Ag2Pt3Zn (P4/mmm)

This crystal was built from Mg2Pd3Zn (P4/mmm) by replacing Mg by Ag, then replacing Pd by Cu, then replacing Cu by Pt.

How was it computed?
We optimised the atoms and lattice with plane-wave r2SCAN in our DFT code, keeping the symmetry. For comparison we relaxed it with the hybrid HSE06 (our DFT code), PBEsol (our DFT code) and the machine-learned potential PET-OMat-S.

Computing times, on virtual CPUs of a shared AMD EPYC server
Method | k-points | One run
r2SCAN (our DFT code) | 13×13×4 | 45 s on 1 CPU
PBEsol (our DFT code) | 13×13×4 | 47 s on 1 CPU
v2-sregTM (VASP) | 13×13×4 | not given
LAK (VASP) | 13×13×4 | not given
HSE06 (our DFT code) | 11×11×3 | 32 s on 6 CPUs
PET-OMat-S | n/a | under 1 s on 1 CPU
One run is the wall time to compute the 6-atom cell from scratch, at fixed geometry with those k-points, plus any analysis of its bands, orbitals and charges, which differs between methods.

HSE06 tends to make a metal's bands too wide and its moments too large, so a GGA is often nearer to measurement. The density of states is a broadened average over interpolated bands, and can be 20% or more from the value at the Fermi level itself.

Where are the atoms?
The crystal is tetragonal (P4/mmm). Its primitive cell in extended XYZ format, in Å:
6
Lattice="2.8155 0 0 0 2.8155 0 0 0 11.7298" pbc="T T T"
Ag 0 0 2.052
Ag 0 0 9.678
Zn 0 0 5.865
Pt 1.408 1.408 0
Pt 1.408 1.408 4.143
Pt 1.408 1.408 7.587

What does the calculation predict?
Property | Method and value
Formation energy (eV/atom) | r2SCAN gives −0.218, HSE06 gives −0.256, PBEsol gives −0.169, PET-OMat-S gives −0.182
Volume per atom (Å³) | r2SCAN gives 15.50, HSE06 gives 15.58, PBEsol gives 15.13, PET-OMat-S gives 15.90
Bulk modulus (GPa) | HSE06 gives 166, PBEsol gives 194, PET-OMat-S gives 156
Density of states at E_F (states/eV per atom) | r2SCAN gives 0.37, HSE06 gives 0.28, PBEsol gives 0.44
Shear modulus (GPa) | HSE06 gives 47, PBEsol gives 58, PET-OMat-S gives 43
Debye temperature from elasticity (K) | HSE06 gives 235, PBEsol gives 260, PET-OMat-S gives 225

It has no band gap in r2SCAN. It has none in HSE06 either.

What is known of its stability?
At 0 K, r2SCAN finds no imaginary vibration at the zone centre.